Computed properties of TiNbSi4C6 (Pmm2)

This crystal was derived from ZrMoSi4C6 (Pmm2; itself made from SiC by substitution) by replacing Zr by Ti, then replacing Mo by Nb.

Method
Our DFT code relaxed the cell in r2SCAN, with our DFT code's soft PAW datasets, plane waves to 500 eV, Gaussian smearing of 0.1 eV. A copy was also relaxed with the hybrid HSE06 (our DFT code) and PBEsol (our DFT code).

Computing times, on virtual CPUs of a shared AMD EPYC server
Method | k-points | One run
r2SCAN (our DFT code) | 10×10×2 | 74 s on 1 CPU
PBEsol (our DFT code) | 10×10×2 | 40 s on 1 CPU
r2SCAN-L (VASP) | 10×10×2 | not given
r2SCAN+SOC (VASP) | 10×10×2 | not given
TPSS (VASP) | 10×10×2 | not given
HSE06 (our DFT code) | 10×10×2 | 73 s on 4 CPUs
HISS (our DFT code) | 10×10×2 | 72 s on 4 CPUs
One run is the wall time to compute the 12-atom cell from scratch, at fixed geometry with those k-points, plus any analysis of its bands, orbitals and charges, which differs between methods.

The formation energy's elemental references include diamond-cubic C. HSE06 tends to make a metal's bands too wide and its moments too large, so a GGA is often nearer to measurement. The density of states is a broadened average over interpolated bands, and can be 20% or more from the value at the Fermi level itself.

Structure
The crystal is orthorhombic (Pmm2). Its primitive cell in fractional coordinates:
a, b, c = 3.155, 3.163, 13.74 Å; α, β, γ = 90°, 90°, 90°
C 0 0 0.0106
C 0.5 0.5 0.1662
C 0 0 0.3218
C 0.5 0.5 0.4773
C 0 0 0.6686
C 0.5 0.5 0.8552
Si 0.5 0 0.2432
Si 0 0.5 0.4004
Si 0.5 0 0.9307
Si 0 0.5 0.0875
Ti 0 0.5 0.7617
Nb 0.5 0 0.5769

Properties
Property | r2SCAN | HSE06 | PBEsol
Formation energy (eV/atom) | −0.204 | −0.143 | −0.093
Volume per atom (Å³) | 11.43 | 11.33 | 11.34
Bulk modulus (GPa) | n/a | n/a | 206
Density of states within 0.4 eV of E_F (states/eV per atom) | 0.20 | 0.15 | 0.21
Shear modulus (GPa) | n/a | n/a | 83
Debye temperature from elasticity (K) | n/a | n/a | 680

It has no band gap in r2SCAN, and the states at the Fermi level are mainly Nb d and Ti d. It has none in HSE06 or HISS either. The hybrid HISS in our DFT code disagrees on the shear modulus, giving 110 GPa.

Stability
At 0 K, r2SCAN finds no imaginary vibration at the zone centre, though the machine-learned potential MACE-MPA-0 finds a vibration that is very soft or unstable.